Relaxed structures: Cu2MnSnSe4

Biaxial strain was applied to Cu2MnSnSe4 in the (001) plane. Positive strain is tensile. The atoms and the rest of the lattice relaxed, so that the only stress is the imposed one.

Cu2MnSnSe4 (I-42m), spin-polarized, relaxed in N12 (VASP):
{"group": "I-42m", "cell": {"a": 5.703, "c": 11.289}, "sites": [["Cu", "4d", 0, 0.5, 0.25], ["Mn", "2a", 0, 0, 0], ["Se", "8i", 0.2391, 0.2391, 0.8661], ["Sn", "2b", 0, 0, 0.5]]}

Cu2MnSnSe4 (I-42m), spin-polarized, relaxed in HSE06 (our DFT code):
{"group": "I-42m", "cell": {"a": 5.809, "c": 11.459}, "sites": [["Cu", "4d", 0, 0.5, 0.25], ["Mn", "2a", 0, 0, 0], ["Se", "8i", 0.249, 0.249, 0.3659], ["Sn", "2b", 0, 0, 0.5]]}

Cu2MnSnSe4 (I-42m), -1% biaxial strain in the (001) plane, spin-polarized, relaxed in r2SCAN (our DFT code):
{"group": "I-42m", "cell": {"a": 5.706, "c": 11.555}, "sites": [["Cu", "4d", 0, 0.5, 0.25], ["Mn", "2a", 0, 0, 0], ["Se", "8i", 0.2463, 0.2463, 0.864], ["Sn", "2b", 0, 0, 0.5]]}

Cu2MnSnSe4 (I-42m), -1% biaxial strain in the (001) plane, spin-polarized, relaxed in PBEsol (our DFT code):
{"group": "I-42m", "cell": {"a": 5.637, "c": 11.428}, "sites": [["Cu", "4d", 0, 0.5, 0.25], ["Mn", "2a", 0, 0, 0], ["Se", "8i", 0.2385, 0.2385, 0.8634], ["Sn", "2b", 0, 0, 0.5]]}

Cu2MnSnSe4 (I-42m), -1% biaxial strain in the (001) plane, spin-polarized, relaxed in N12 (VASP):
{"group": "I-42m", "cell": {"a": 5.646, "c": 11.435}, "sites": [["Cu", "4d", 0, 0.5, 0.25], ["Mn", "2a", 0, 0, 0], ["Se", "8i", 0.2386, 0.2386, 0.8663], ["Sn", "2b", 0, 0, 0.5]]}

Cu2MnSnSe4 (I-42m), -1% biaxial strain in the (001) plane, spin-polarized, relaxed in HSE06 (our DFT code):
{"group": "I-42m", "cell": {"a": 5.75, "c": 11.604}, "sites": [["Cu", "4d", 0, 0.5, 0.25], ["Mn", "2a", 0, 0, 0], ["Se", "8i", 0.2496, 0.2496, 0.3661], ["Sn", "2b", 0, 0, 0.5]]}

Cu2MnSnSe4 (I-42m), +1% biaxial strain in the (001) plane, spin-polarized, relaxed in r2SCAN (our DFT code):
{"group": "I-42m", "cell": {"a": 5.821, "c": 11.26}, "sites": [["Cu", "4d", 0, 0.5, 0.25], ["Mn", "2a", 0, 0, 0], ["Se", "8i", 0.2472, 0.2472, 0.8635], ["Sn", "2b", 0, 0, 0.5]]}

Cu2MnSnSe4 (I-42m), +1% biaxial strain in the (001) plane, spin-polarized, relaxed in PBEsol (our DFT code):
{"group": "I-42m", "cell": {"a": 5.751, "c": 11.123}, "sites": [["Cu", "4d", 0, 0.5, 0.25], ["Mn", "2a", 0, 0, 0], ["Se", "8i", 0.2395, 0.2395, 0.8629], ["Sn", "2b", 0, 0, 0.5]]}

Cu2MnSnSe4 (I-42m), +1% biaxial strain in the (001) plane, spin-polarized, relaxed in N12 (VASP):
{"group": "I-42m", "cell": {"a": 5.76, "c": 11.144}, "sites": [["Cu", "4d", 0, 0.5, 0.25], ["Mn", "2a", 0, 0, 0], ["Se", "8i", 0.2395, 0.2395, 0.8659], ["Sn", "2b", 0, 0, 0.5]]}

Cu2MnSnSe4 (I-42m), +1% biaxial strain in the (001) plane, spin-polarized, relaxed in HSE06 (our DFT code):
{"group": "I-42m", "cell": {"a": 5.866, "c": 11.313}, "sites": [["Cu", "4d", 0, 0.5, 0.25], ["Mn", "2a", 0, 0, 0], ["Se", "8i", 0.2485, 0.2485, 0.3655], ["Sn", "2b", 0, 0, 0.5]]}

Cu2MnSnSe4 (I-42m), +2% biaxial strain in the (001) plane, spin-polarized, relaxed in r2SCAN (our DFT code):
{"group": "I-42m", "cell": {"a": 5.879, "c": 11.112}, "sites": [["Cu", "4d", 0, 0.5, 0.25], ["Mn", "2a", 0, 0, 0], ["Se", "8i", 0.2477, 0.2477, 0.8632], ["Sn", "2b", 0, 0, 0.5]]}

Cu2MnSnSe4 (I-42m), +2% biaxial strain in the (001) plane, spin-polarized, relaxed in PBEsol (our DFT code):
{"group": "I-42m", "cell": {"a": 5.808, "c": 10.97}, "sites": [["Cu", "4d", 0, 0.5, 0.25], ["Mn", "2a", 0, 0, 0], ["Se", "8i", 0.2399, 0.2399, 0.8626], ["Sn", "2b", 0, 0, 0.5]]}

Cu2MnSnSe4 (I-42m), +2% biaxial strain in the (001) plane, spin-polarized, relaxed in N12 (VASP):
{"group": "I-42m", "cell": {"a": 5.817, "c": 10.997}, "sites": [["Cu", "4d", 0, 0.5, 0.25], ["Mn", "2a", 0, 0, 0], ["Se", "8i", 0.24, 0.24, 0.8656], ["Sn", "2b", 0, 0, 0.5]]}

Cu2MnSnSe4 (I-42m), +2% biaxial strain in the (001) plane, spin-polarized, relaxed in HSE06 (our DFT code):
{"group": "I-42m", "cell": {"a": 5.925, "c": 11.167}, "sites": [["Cu", "4d", 0, 0.5, 0.25], ["Mn", "2a", 0, 0, 0], ["Se", "8i", 0.248, 0.248, 0.3653], ["Sn", "2b", 0, 0, 0.5]]}

Cu2MnSnSe4 (I-42m), +2% biaxial strain in the (001) plane, other dimensions held, spin-polarized, relaxed in r2SCAN (our DFT code):
{"group": "I-42m", "cell": {"a": 5.879, "c": 11.408}, "sites": [["Cu", "4d", 0, 0.5, 0.25], ["Mn", "2a", 0, 0, 0], ["Se", "8i", 0.248, 0.248, 0.8639], ["Sn", "2b", 0, 0, 0.5]]}

Cu2MnSnSe4 (I-42m), +2% biaxial strain in the (001) plane, other dimensions held, spin-polarized, relaxed in PBEsol (our DFT code):
{"group": "I-42m", "cell": {"a": 5.808, "c": 11.275}, "sites": [["Cu", "4d", 0, 0.5, 0.25], ["Mn", "2a", 0, 0, 0], ["Se", "8i", 0.2406, 0.2406, 0.863], ["Sn", "2b", 0, 0, 0.5]]}

Cu2MnSnSe4 (I-42m), +2% biaxial strain in the (001) plane, other dimensions held, spin-polarized, relaxed in N12 (VASP):
{"group": "I-42m", "cell": {"a": 5.817, "c": 11.289}, "sites": [["Cu", "4d", 0, 0.5, 0.25], ["Mn", "2a", 0, 0, 0], ["Se", "8i", 0.2408, 0.2408, 0.8663], ["Sn", "2b", 0, 0, 0.5]]}

Cu2MnSnSe4 (I-42m), +2% biaxial strain in the (001) plane, other dimensions held, spin-polarized, relaxed in HSE06 (our DFT code):
{"group": "I-42m", "cell": {"a": 5.925, "c": 11.459}, "sites": [["Cu", "4d", 0, 0.5, 0.25], ["Mn", "2a", 0, 0, 0], ["Se", "8i", 0.2476, 0.2476, 0.3663], ["Sn", "2b", 0, 0, 0.5]]}
